Relaxed structures: TaFe2Sn

One point defect at a time was put into TaFe2Sn: Fe vacancy; Sn vacancy; Sn-on-Ta antisite. The perfect cell has 32 atoms. Its lattice was held, and the atoms relaxed.

A neutral Fe vacancy in TaFe2Sn (Fm-3m), 32-atom cell, spin-polarized, not the ground state, relaxed in r2SCAN:
{"group": "F-43m", "cell": {"a": 12.389}, "sites": [["Fe", "4b", 0, 0, 0.5], ["Fe", "4c", 0.25, 0.25, 0.25], ["Fe", "4d", 0.25, 0.25, 0.75], ["Fe", "24f", 0, 0, 0.2514], ["Fe", "24g", 0.0014, 0.25, 0.75], ["Sn", "16e", 0.121, 0.379, 0.621], ["Sn", "16e", 0.124, 0.124, 0.376], ["Ta", "16e", 0.1256, 0.1256, 0.1256], ["Ta", "16e", 0.126, 0.126, 0.626]]}

A neutral Fe vacancy in TaFe2Sn (Fm-3m), 32-atom cell, spin-polarized, not the ground state, relaxed in PBEsol (doubtful):
{"group": "F-43m", "cell": {"a": 12.126}, "sites": [["Fe", "4b", 0, 0, 0.5], ["Fe", "4c", 0.25, 0.25, 0.25], ["Fe", "4d", 0.25, 0.25, 0.75], ["Fe", "24f", 0, 0, 0.2519], ["Fe", "24g", 0.0004, 0.25, 0.75], ["Sn", "16e", 0.1206, 0.1206, 0.8794], ["Sn", "16e", 0.1249, 0.1249, 0.3751], ["Ta", "16e", 0.125, 0.125, 0.125], ["Ta", "16e", 0.1264, 0.1264, 0.6264]]}

A neutral Sn vacancy in TaFe2Sn (Fm-3m), 32-atom cell, spin-polarized, not the ground state, relaxed in r2SCAN:
{"group": "Fm-3m", "cell": {"a": 12.389}, "sites": [["Fe", "32f", 0.1057, 0.1057, 0.3943], ["Fe", "32f", 0.1287, 0.1287, 0.1287], ["Sn", "4a", 0, 0, 0], ["Sn", "24d", 0, 0.25, 0.25], ["Ta", "8c", 0.25, 0.25, 0.25], ["Ta", "24e", 0, 0, 0.2389]]}

A neutral Sn vacancy in TaFe2Sn (Fm-3m), 32-atom cell, spin-polarized, not the ground state, relaxed in PBEsol:
{"group": "Fm-3m", "cell": {"a": 12.126}, "sites": [["Fe", "32f", 0.1221, 0.1221, 0.3779], ["Fe", "32f", 0.1254, 0.1254, 0.1254], ["Sn", "4a", 0, 0, 0], ["Sn", "24d", 0, 0.25, 0.25], ["Ta", "8c", 0.25, 0.25, 0.25], ["Ta", "24e", 0, 0, 0.2564]]}

A neutral Sn-on-Ta antisite in TaFe2Sn (Fm-3m), 32-atom cell, spin-polarized, not the ground state, relaxed in r2SCAN:
{"group": "Fm-3m", "cell": {"a": 12.389}, "sites": [["Fe", "32f", 0.123, 0.123, 0.123], ["Fe", "32f", 0.1265, 0.1265, 0.3735], ["Sn", "4a", 0, 0, 0], ["Sn", "8c", 0.25, 0.25, 0.25], ["Sn", "24e", 0, 0, 0.2569], ["Ta", "4b", 0, 0, 0.5], ["Ta", "24d", 0, 0.25, 0.25]]}

A neutral Sn-on-Ta antisite in TaFe2Sn (Fm-3m), 32-atom cell, spin-polarized, not the ground state, relaxed in PBEsol:
{"group": "Fm-3m", "cell": {"a": 12.126}, "sites": [["Fe", "32f", 0.1241, 0.1241, 0.3759], ["Fe", "32f", 0.1272, 0.1272, 0.1272], ["Sn", "4a", 0, 0, 0], ["Sn", "8c", 0.25, 0.25, 0.25], ["Sn", "24e", 0, 0, 0.2508], ["Ta", "4b", 0, 0, 0.5], ["Ta", "24d", 0, 0.25, 0.25]]}
